Computed properties of Hf3Pd3Bi2Sb (P-6)

Hf3Pd3Bi2Sb was built from HfPdAs (P-62m) by replacing As by Sb, then replacing 66.7% of the Sb by Bi in an ordered pattern.

We optimised the atoms and lattice with plane-wave r2SCAN in VASP, keeping the symmetry. For comparison we relaxed it with PBEsol (VASP), the machine-learned potential PET-OMat-S and N12 (VASP).

Computing times, on virtual CPUs of a shared Intel Xeon server
Method | k-points | One run
r2SCAN (VASP) | 6×6×8 | not given
r2SCAN (GPAW) | 6×6×8 | 4.3 min on 8 CPUs
PBEsol (VASP) | 6×6×8 | not given
N12 (VASP) | 6×6×8 | not given
PET-OMat-S | n/a | under 1 s on 1 CPU
One run is the wall time to compute the 9-atom cell from scratch, at fixed geometry with those k-points, plus any analysis of its bands, orbitals and charges, which differs between methods.

A machine-learned potential finds that this structure, once disturbed, distorts and gains at least 14 meV per atom. N12 is a nonseparable gradient functional of the Minnesota family, fitted to molecules and solids. The density of states is a broadened average over interpolated bands, and can be 20% or more from the value at the Fermi level itself.

The crystal is hexagonal (P-6). Its primitive cell in JSON:
{"lattice_angstrom": [[7.1233, 0.0, 0.0], [-3.5616, 6.1689, 0.0], [0.0, 0.0, 4.1932]], "species": ["Bi", "Bi", "Sb", "Pd", "Pd", "Pd", "Hf", "Hf", "Hf"], "fractional": [[0.0, 0.0, 0.0], [0.6667, 0.3333, 0.5], [0.3333, 0.6667, 0.5], [0.012, 0.2723, 0.5], [0.2603, 0.988, 0.5], [0.7277, 0.7397, 0.5], [0.0157, 0.5925, 0.0], [0.5768, 0.9843, 0.0], [0.4075, 0.4232, 0.0]]}

Formation energy (eV/atom): r2SCAN gives −0.336, PBEsol gives −0.367, PET-OMat-S gives −0.322, N12 gives −0.434
Volume per atom (Å³): r2SCAN gives 20.47, PBEsol gives 19.97, PET-OMat-S gives 20.89, N12 gives 19.91
Density of states within 0.4 eV of E_F (states/eV per atom): r2SCAN gives 0.60, PBEsol gives 0.61, N12 gives 0.62

It has no band gap in r2SCAN, and the states at the Fermi level are mainly Hf d and Pd d.

At 0 K, PET-OMat-S finds a vibration that is very soft or unstable.